Crystal record: BaLaMnO4 (Aem2)

The starting structure is that of SrLaVO4 (Aem2), with V replaced by Mn, and Sr replaced by Ba.

VASP relaxed the atoms and the lattice in PBE+U, with PBE PAW potentials (O, Mn_pv, Ba_sv_GW, La), a 520 eV cutoff, Gaussian smearing of 0.05 eV, U = 3.9 eV on Mn d and 4×5×5 k-points along the computed cell's own vectors. r2SCAN was run once at that geometry, with no U, from the same starting spins. The spins are collinear and spin–orbit coupling is left out, so no moment has an orbital part. An atom's moment is the part within a sphere round it, so the atoms' moments needn't add up to the cell's. In a test, such moments on V to Ni lay typically 0.2 to 0.4 μB from measured ordered moments. In a test, a search of spin orders like the one below ended with antiparallel spins for three in four known antiferromagnets, and with parallel ones for seven in eight ferromagnets.

Computing times, on virtual CPUs of a shared Intel Xeon server
Method | k-points | Work | Runs | Total CPU time
PBE+U (VASP) | 4×5×5 | 1 cell of 14 atoms, relaxed | 7 | 4.7 h
r2SCAN (VASP) | 4×5×5 | 1 cell of 14 atoms, fixed geometry | 1 | 41 min
A total includes any relaxation, mostly from another method's geometry, and further runs for band edges, spin states, other properties or references, whose cells and meshes can differ.

In a metal, r2SCAN tends to overstate moments. The PBE+U formation energy is against the pure elements, each relaxed by the same method but with no U on Mn. It includes the fitted corrections of Wang et al. (2021) that the Materials Project uses: −0.687 eV for each O and −1.668 eV for each Mn. In a test on known compounds, such values lay typically 0.05 eV per atom from measured enthalpies, and over 0.18 in one case of ten. It doesn't show whether the crystal is stable against other compounds.

The crystal is orthorhombic (Aem2). Its 14-atom cell in POSCAR format:
BaLaMnO4
1.0
5.6321 0 0
0 2.7961 6.5942
0 -2.7961 6.5942
O Mn Ba La
8 2 2 2
Direct
0.2949 0.8381 0.3381
0.7051 0.3381 0.8381
0.7618 0.6813 0.1813
0.2382 0.1813 0.6813
0.5 0.747 0.747
0 0.2319 0.2319
0.5 0.247 0.247
0 0.7319 0.7319
0.7504 0.4972 0.9972
0.2496 0.9972 0.4972
0.2489 0.6454 0.1454
0.7511 0.1454 0.6454
0.7337 0.8591 0.3591
0.2663 0.3591 0.8591

Spin moments in μB, in the same order of atoms:
PBE+U: −0.02 −0.02 −0.01 −0.01 −0.05 −0.04 −0.05 −0.04 3.98 3.98 0.00 0.00 0.01 0.01
r2SCAN: 0.01 0.01 0.01 0.01 0.01 0.02 0.01 0.02 3.79 3.79 0.00 0.00 0.01 0.01

Net spin moment of the 14-atom cell: PBE+U gives 8.00 μB, r2SCAN gives 8.00 μB
Formation energy: PBE+U gives −2.991 eV/atom
Volume: PBE+U gives 14.84 Å³ per atom

In PBE+U the state given has parallel spins, and no gap or one of under 0.1 eV. Its spins started with sizes of 5 μB on Mn. The crystal was first relaxed from a start with parallel spins, and two other patterns of signs were then tried at that geometry. The first state is the one given. The nearest other had antiparallel spins that cancel, and lay 2 meV per atom of Mn above it. So small a difference leaves the true order open. The relaxation kept the symmetry of the atoms and their starting spins. Any distortions of under 0.02 Å were then averaged out.